ErSc3In2N6 (P3m1)

This crystal was built from YSc3In2N6 (P3m1; itself made from ScN by substitution) by replacing Y by Er.

We optimised the atoms and lattice with plane-wave PBEsol in our DFT code, keeping the symmetry. For comparison we relaxed it with the hybrid HSE06 (our DFT code).

Computing times, on virtual CPUs of a shared AMD EPYC server
Method | k-points | One run
PBEsol (our DFT code) | 11×11×2 | 2.7 min on 1 CPU
r2SCAN (VASP) | 11×11×2 | not given
HSE06 (our DFT code) | 10×10×2 | 3.1 min on 12 CPUs
One run is the wall time to compute the 12-atom cell from scratch, at fixed geometry with those k-points, plus any analysis of its bands, orbitals and charges, which differs between methods.

PBEsol: Without U the 4f levels lie too near the Fermi level. HSE06: An open 4f shell can settle in one of several states, which need not be the lowest. HSE06 tends to make a metal's bands too wide and its moments too large, so a GGA is often nearer to measurement. Bulk ErSc3In2N6 was computed with parallel spins. At its relaxed geometry under PBEsol, the lower of two antiparallel starts ends within 15 meV per magnetic atom, so the true order is left open.

data_ErSc3In2N6
_symmetry_space_group_name_H-M 'P3m1'
_symmetry_Int_Tables_number 156
_cell_length_a 3.247
_cell_length_b 3.247
_cell_length_c 15.785
_cell_angle_alpha 90
_cell_angle_beta 90
_cell_angle_gamma 120
loop_
_atom_site_label
_atom_site_fract_x
_atom_site_fract_y
_atom_site_fract_z
N1 0.6667 0.3333 0.0739
N2 0 0 0.246
N3 0.3333 0.6667 0.4172
N4 0.6667 0.3333 0.5923
N5 0 0 0.7539
N6 0.3333 0.6667 0.9154
Sc1 0 0 0.9965
Sc2 0.3333 0.6667 0.6737
Sc3 0.6667 0.3333 0.8348
Er1 0 0 0.5037
In1 0.3333 0.6667 0.1603
In2 0.6667 0.3333 0.3322

Method | Formation energy (eV/atom) | Spin moment per atom (μB) | Volume per atom (Å³)
PBEsol | −1.225 | 0.25 | 12.01
HSE06 | n/a | 0.25 | 12.14

It has no band gap in PBEsol, and the states at the Fermi level are mainly Er f. It has none in HSE06 either. r2SCAN in the program VASP disagrees on the band gap, giving 0.72 eV.

At 0 K, the machine-learned potential PET-OMat-S finds no imaginary vibration in a supercell of 48 atoms.